Relaxed structures: C

Hydrostatic pressure was applied to C. The atoms and the lattice relaxed at each pressure.

C (Fd-3m), at 5 GPa, relaxed in PBEsol (Quantum ESPRESSO):
{"group": "Fd-3m", "origin": 2, "cell": {"a": 3.541}, "sites": [["C", "8b", 0.125, 0.125, 0.625]]}

C (Fd-3m), at 5 GPa, relaxed in LDA (ABINIT):
{"group": "Fd-3m", "origin": 2, "cell": {"a": 3.525}, "sites": [["C", "8b", 0.125, 0.125, 0.625]]}

C (Fd-3m), at 5 GPa, relaxed in r2SCAN (VASP):
{"group": "Fd-3m", "origin": 2, "cell": {"a": 3.549}, "sites": [["C", "8b", 0.125, 0.125, 0.625]]}

C (Fd-3m), at 10 GPa, relaxed in PBEsol (Quantum ESPRESSO):
{"group": "Fd-3m", "origin": 2, "cell": {"a": 3.529}, "sites": [["C", "8b", 0.125, 0.125, 0.625]]}

C (Fd-3m), at 10 GPa, relaxed in LDA (ABINIT):
{"group": "Fd-3m", "origin": 2, "cell": {"a": 3.513}, "sites": [["C", "8b", 0.125, 0.125, 0.625]]}

C (Fd-3m), at 10 GPa, relaxed in r2SCAN (VASP):
{"group": "Fd-3m", "origin": 2, "cell": {"a": 3.537}, "sites": [["C", "8b", 0.125, 0.125, 0.625]]}

C (Fd-3m), at 15 GPa, relaxed in PBEsol (Quantum ESPRESSO):
{"group": "Fd-3m", "origin": 2, "cell": {"a": 3.517}, "sites": [["C", "8b", 0.125, 0.125, 0.625]]}

C (Fd-3m), at 15 GPa, relaxed in LDA (ABINIT):
{"group": "Fd-3m", "origin": 2, "cell": {"a": 3.502}, "sites": [["C", "8b", 0.125, 0.125, 0.625]]}

C (Fd-3m), at 15 GPa, relaxed in r2SCAN (VASP):
{"group": "Fd-3m", "origin": 2, "cell": {"a": 3.525}, "sites": [["C", "8b", 0.125, 0.125, 0.625]]}

C (Fd-3m), at 20 GPa, relaxed in PBEsol (Quantum ESPRESSO):
{"group": "Fd-3m", "origin": 2, "cell": {"a": 3.505}, "sites": [["C", "8b", 0.125, 0.125, 0.625]]}

C (Fd-3m), at 20 GPa, relaxed in LDA (ABINIT):
{"group": "Fd-3m", "origin": 2, "cell": {"a": 3.491}, "sites": [["C", "8b", 0.125, 0.125, 0.625]]}

C (Fd-3m), at 20 GPa, relaxed in r2SCAN (VASP):
{"group": "Fd-3m", "origin": 2, "cell": {"a": 3.513}, "sites": [["C", "8b", 0.125, 0.125, 0.625]]}
